Relaxed structures: NiSeO3

Films of NiSeO3 with (100) faces were cut to different thicknesses. Each has the bulk's composition, and bare surfaces. The in-plane lattice was held at the bulk's, and all atoms relaxed.

The (100) surface of NiSeO3 (Pnma), 5.8 Å film, spin-polarized, not the ground state, relaxed in HSE06:
20
Lattice="7.5438 0 0 0 4.9496 0 0 0 18.0615" pbc="T T F"
O 0.579 0.817 6.607
O 3.193 0.817 6.607
O 1.886 3.385 7.047
Se 1.886 0.137 7.454
Se 5.658 4.812 7.502
Ni 0.143 2.42 7.692
Ni 3.628 2.42 7.692
O 5.658 1.526 7.827
O 4.374 4.207 8.486
O 6.942 4.207 8.486
O 0.602 1.732 9.575
O 3.17 1.732 9.575
O 1.886 4.001 10.235
Ni 3.915 4.895 10.37
Ni 7.4 4.895 10.37
Se 1.886 2.337 10.559
Se 5.658 2.612 10.607
O 5.658 0.91 11.015
O 4.351 3.292 11.455
O 6.965 3.292 11.455

The (100) surface of NiSeO3 (Pnma), 5.8 Å film, spin-polarized, not the ground state, relaxed in PBEsol:
20
Lattice="7.38 0 0 0 4.919 0 0 0 18.0615" pbc="T T F"
O 0.519 0.823 6.596
O 3.171 0.823 6.596
O 1.845 3.315 7.065
Se 1.845 0.146 7.484
Se 5.535 4.79 7.493
Ni 0.145 2.399 7.714
Ni 3.545 2.399 7.714
O 5.535 1.555 7.853
O 4.231 4.171 8.509
O 6.839 4.171 8.509
O 0.541 1.712 9.552
O 3.149 1.712 9.552
O 1.845 4.014 10.209
Ni 3.835 4.859 10.348
Ni 7.235 4.859 10.348
Se 1.845 2.331 10.568
Se 5.535 2.606 10.577
O 5.535 0.856 10.997
O 4.209 3.283 11.466
O 6.861 3.283 11.466

The (100) surface of NiSeO3 (Pnma), 5.8 Å film, spin-polarized, not the ground state, relaxed in r2SCAN:
20
Lattice="7.5145 0 0 0 4.9326 0 0 0 18.0615" pbc="T T F"
O 0.562 0.818 6.594
O 3.195 0.818 6.594
O 1.879 3.349 7.051
Se 1.879 0.142 7.455
Se 5.636 4.794 7.505
Ni 0.14 2.412 7.696
Ni 3.618 2.412 7.696
O 5.636 1.539 7.833
O 4.34 4.19 8.501
O 6.932 4.19 8.501
O 0.583 1.724 9.56
O 3.174 1.724 9.56
O 1.879 4.005 10.228
Ni 3.897 4.878 10.366
Ni 7.375 4.878 10.366
Se 1.879 2.328 10.557
Se 5.636 2.609 10.607
O 5.636 0.882 11.011
O 4.319 3.285 11.467
O 6.953 3.285 11.467

The (100) surface of NiSeO3 (Pnma), 8.8 Å film, spin-polarized, not the ground state, relaxed in HSE06:
30
Lattice="7.5438 0 0 0 4.9496 0 0 0 20.9825" pbc="T T F"
O 0.57 0.848 6.568
O 3.201 0.848 6.568
O 1.886 3.427 7.004
Se 1.886 0.181 7.413
Ni 0.14 2.467 7.635
Ni 3.632 2.467 7.635
Se 5.658 4.837 7.576
O 5.658 1.571 7.843
O 4.365 4.243 8.551
O 6.951 4.243 8.551
O 0.589 1.792 9.496
O 3.183 1.792 9.496
O 1.886 4.062 10.118
Ni 0 0 10.491
Ni 3.772 0 10.491
Se 1.886 2.39 10.456
Se 5.658 2.56 10.526
O 5.658 0.887 10.865
O 4.361 3.157 11.486
O 6.955 3.157 11.486
O 0.593 0.707 12.431
O 3.179 0.707 12.431
O 1.886 3.379 13.139
Ni 3.912 2.483 13.348
Ni 7.404 2.483 13.348
Se 1.886 0.112 13.406
Se 5.658 4.768 13.57
O 5.658 1.523 13.978
O 4.342 4.102 14.414
O 6.973 4.102 14.414

The (100) surface of NiSeO3 (Pnma), 8.8 Å film, spin-polarized, not the ground state, relaxed in PBEsol:
30
Lattice="7.38 0 0 0 4.919 0 0 0 20.9825" pbc="T T F"
O 0.51 0.829 6.579
O 3.18 0.829 6.579
O 1.845 3.337 7.041
Se 1.845 0.171 7.463
Se 5.535 4.794 7.589
Ni 0.138 2.43 7.669
Ni 3.552 2.43 7.669
O 5.535 1.588 7.88
O 4.228 4.192 8.599
O 6.842 4.192 8.599
O 0.53 1.766 9.498
O 3.16 1.766 9.498
O 1.845 4.066 10.107
Ni 0 0 10.491
Ni 3.69 0 10.491
Se 1.845 2.374 10.499
Se 5.535 2.545 10.484
O 5.535 0.853 10.876
O 4.22 3.153 11.485
O 6.85 3.153 11.485
O 0.538 0.727 12.383
O 3.152 0.727 12.383
O 1.845 3.331 13.103
Ni 3.828 2.489 13.314
Ni 7.242 2.489 13.314
Se 1.845 0.125 13.394
Se 5.535 4.748 13.519
O 5.535 1.582 13.941
O 4.2 4.09 14.403
O 6.87 4.09 14.403

The (100) surface of NiSeO3 (Pnma), 8.8 Å film, spin-polarized, not the ground state, relaxed in r2SCAN:
30
Lattice="7.5145 0 0 0 4.9326 0 0 0 20.9825" pbc="T T F"
O 0.552 0.844 6.56
O 3.205 0.844 6.56
O 1.879 3.387 7.012
Se 1.879 0.183 7.417
Ni 0.133 2.456 7.64
Ni 3.624 2.456 7.64
Se 5.636 4.815 7.581
O 5.636 1.582 7.846
O 4.332 4.224 8.57
O 6.94 4.224 8.57
O 0.569 1.781 9.488
O 3.188 1.781 9.488
O 1.879 4.065 10.114
Ni 0 0 10.491
Ni 3.757 0 10.491
Se 1.879 2.38 10.459
Se 5.636 2.553 10.524
O 5.636 0.867 10.868
O 4.326 3.152 11.495
O 6.945 3.152 11.495
O 0.575 0.709 12.412
O 3.182 0.709 12.412
O 1.879 3.351 13.136
Ni 3.891 2.477 13.342
Ni 7.381 2.477 13.342
Se 1.879 0.118 13.401
Se 5.636 4.75 13.566
O 5.636 1.546 13.971
O 4.31 4.088 14.423
O 6.962 4.088 14.423

The (100) surface of NiSeO3 (Pnma), 11.7 Å film, spin-polarized, not the ground state, relaxed in HSE06:
40
Lattice="7.5438 0 0 0 4.9496 0 0 0 23.9035" pbc="T T F"
O 0.569 0.833 6.551
O 3.203 0.833 6.551
O 1.886 3.413 6.986
Se 1.886 0.167 7.393
Ni 0.136 2.451 7.619
Ni 3.636 2.451 7.619
Se 5.658 4.825 7.564
O 5.658 1.555 7.842
O 4.366 4.222 8.536
O 6.95 4.222 8.536
O 0.58 1.78 9.477
O 3.191 1.78 9.477
O 1.886 4.037 10.086
Se 1.886 2.366 10.432
Ni 3.773 4.923 10.448
Ni 7.543 4.923 10.448
Se 5.658 2.549 10.597
O 5.658 0.855 10.864
O 4.354 3.132 11.554
O 6.962 3.132 11.554
O 0.582 0.657 12.35
O 3.19 0.657 12.35
O 1.886 3.33 13.039
Se 1.886 0.074 13.306
Ni 0.001 2.448 13.456
Ni 3.771 2.448 13.456
Se 5.658 4.84 13.472
O 5.658 1.562 13.817
O 4.352 4.255 14.427
O 6.963 4.255 14.427
O 0.594 1.747 15.367
O 3.178 1.747 15.367
O 1.886 4.03 16.062
Se 1.886 2.35 16.339
Ni 3.908 4.926 16.284
Ni 7.408 4.926 16.284
Se 5.658 2.641 16.51
O 5.658 0.938 16.917
O 4.341 3.308 17.352
O 6.975 3.308 17.352

The (100) surface of NiSeO3 (Pnma), 11.7 Å film, spin-polarized, not the ground state, relaxed in PBEsol:
40
Lattice="7.38 0 0 0 4.919 0 0 0 23.9035" pbc="T T F"
O 0.508 0.824 6.578
O 3.182 0.824 6.578
O 1.845 3.332 7.041
Se 1.845 0.166 7.46
Se 5.535 4.791 7.588
Ni 0.134 2.423 7.671
Ni 3.556 2.423 7.671
O 5.535 1.58 7.894
O 4.229 4.18 8.595
O 6.841 4.18 8.595
O 0.519 1.763 9.501
O 3.171 1.763 9.501
O 1.845 4.048 10.09
Se 1.845 2.359 10.492
Ni 3.693 4.899 10.46
Ni 7.376 4.899 10.46
Se 5.535 2.549 10.569
O 5.535 0.826 10.885
O 4.221 3.141 11.569
O 6.849 3.141 11.569
O 0.531 0.681 12.335
O 3.159 0.681 12.335
O 1.845 3.285 13.018
Se 1.845 0.089 13.335
Ni 0.003 2.44 13.443
Ni 3.686 2.44 13.443
Se 5.535 4.819 13.411
O 5.535 1.588 13.813
O 4.209 4.223 14.403
O 6.861 4.223 14.403
O 0.539 1.72 15.308
O 3.151 1.72 15.308
O 1.845 4.039 16.01
Ni 3.824 4.882 16.232
Ni 7.246 4.882 16.232
Se 1.845 2.331 16.315
Se 5.535 2.625 16.444
O 5.535 0.872 16.862
O 4.198 3.283 17.325
O 6.872 3.283 17.325

The (100) surface of NiSeO3 (Pnma), 11.7 Å film, spin-polarized, not the ground state, relaxed in r2SCAN:
40
Lattice="7.5145 0 0 0 4.9326 0 0 0 23.9035" pbc="T T F"
O 0.551 0.831 6.544
O 3.206 0.831 6.544
O 1.879 3.374 6.997
Se 1.879 0.17 7.399
Ni 0.13 2.441 7.627
Ni 3.628 2.441 7.627
Se 5.636 4.803 7.569
O 5.636 1.567 7.848
O 4.334 4.203 8.555
O 6.938 4.203 8.555
O 0.56 1.771 9.472
O 3.197 1.771 9.472
O 1.879 4.041 10.086
Se 1.879 2.358 10.436
Ni 3.76 4.907 10.45
Ni 7.511 4.907 10.45
Se 5.636 2.546 10.594
O 5.636 0.837 10.864
O 4.322 3.129 11.563
O 6.95 3.129 11.563
O 0.564 0.663 12.341
O 3.193 0.663 12.341
O 1.879 3.303 13.039
Se 1.879 0.08 13.31
Ni 0.003 2.441 13.454
Ni 3.754 2.441 13.454
Se 5.636 4.824 13.467
O 5.636 1.575 13.818
O 4.317 4.237 14.431
O 6.954 4.237 14.431
O 0.576 1.737 15.349
O 3.181 1.737 15.349
O 1.879 4.033 16.056
Se 1.879 2.337 16.334
Ni 3.887 4.907 16.277
Ni 7.385 4.907 16.277
Se 5.636 2.636 16.504
O 5.636 0.908 16.907
O 4.308 3.297 17.359
O 6.964 3.297 17.359
